RuTeF (P3m1)

This crystal was derived from IrSF (P3m1) by replacing Ir by Ru, then replacing S by Te.

The geometry is from r2SCAN+rVV10 (our DFT code, 500 eV cutoff) under symmetry constraints. Single-point runs followed with LDA (Quantum ESPRESSO) and all-electron LDA (VWN) (FLEUR). Values from rVV10 (our DFT code) follow a separate relaxation.

Computing times, on virtual CPUs of a shared AMD EPYC server
Method | k-points | One run
r2SCAN+rVV10 (our DFT code) | 14×14×9 | 80 s on 1 CPU
r2SCAN+rVV10 (VASP) | 14×14×9 | not given
rVV10 (our DFT code) | 14×14×9 | 56 s on 1 CPU
LDA (Quantum ESPRESSO) | 14×14×9 | not given
LDA (VWN) (FLEUR) | 14×14×9 | not given
r2SCAN-L (VASP) | 14×14×9 | not given
r2SCAN (our DFT code) | 14×14×9 | 41 s on 1 CPU
HSE06 (our DFT code) | 11×11×7 | 69 s on 6 CPUs
PBEsol+DMFT (w2dynamics) | 18×18×10 | not given
One run is the wall time to compute the 3-atom cell from scratch, at fixed geometry with those k-points, plus any analysis of its bands, orbitals and charges, which differs between methods. DMFT's k-points and times are for primitive cells, which can have fewer atoms, and one run covers its bands and all the iterations of its loop.

A machine-learned potential finds that this structure, once disturbed, distorts and gains at least 93 meV per atom. The density of states is a broadened average over interpolated bands, and can be 20% or more from the value at the Fermi level itself. Bulk RuTeF was computed with parallel spins. At its relaxed geometry under rVV10, the lower of two antiparallel starts ends within 15 meV per magnetic atom, so the true order is left open. A review of the runs doubts the spin moment per atom, density of states, band gap and formation energy from PBEsol (CP2K), as the run may have ended in a false, metastable or unconverged electronic or spin state.

The crystal is trigonal (P3m1). Its primitive cell in extended XYZ format, in Å:
3
Lattice="3.4602 0 0 -1.7301 2.9967 0 0 0 5.337" pbc="T T T"
F 1.73 0.999 3.937
Te 0 1.998 1.435
Ru 0 0 5.196

At 0 K, r2SCAN+rVV10 finds no imaginary vibration at the zone centre.

Property | r2SCAN+rVV10 | rVV10 | LDA | LDA (VWN)
Formation energy (eV/atom) | −0.654 | −0.578 | n/a | n/a
Spin moment per atom (μB) | 0.33 | 0.33 | 0.33 | 0.32
Volume per atom (Å³) | 18.45 | 19.11 | n/a | n/a
Bulk modulus (GPa) | n/a | 53 | n/a | n/a
Density of states at E_F (states/eV per atom) | 0.64 | 0.77 | 0.81 | 0.87
Shear modulus (GPa) | n/a | 14 | n/a | n/a

It has no band gap in r2SCAN+rVV10, and the states at the Fermi level are mainly Ru d. Local-orbital PBEsol in the program CP2K disagrees on the density of states at E_F, giving 1.36 states/eV per atom. Dynamical mean-field theory (PBEsol+DMFT in w2dynamics; U = 4.8 eV and J = 0.62 eV on Ru d; a static U of 12 eV on F p and 2 eV on Te p) describes the paramagnet at 600 K. Such results depend on U and J, and some true Mott insulators stay metals. The paramagnet is a Fermi liquid. It has a mass enhancement of 1.7 and no large unscreened d moment.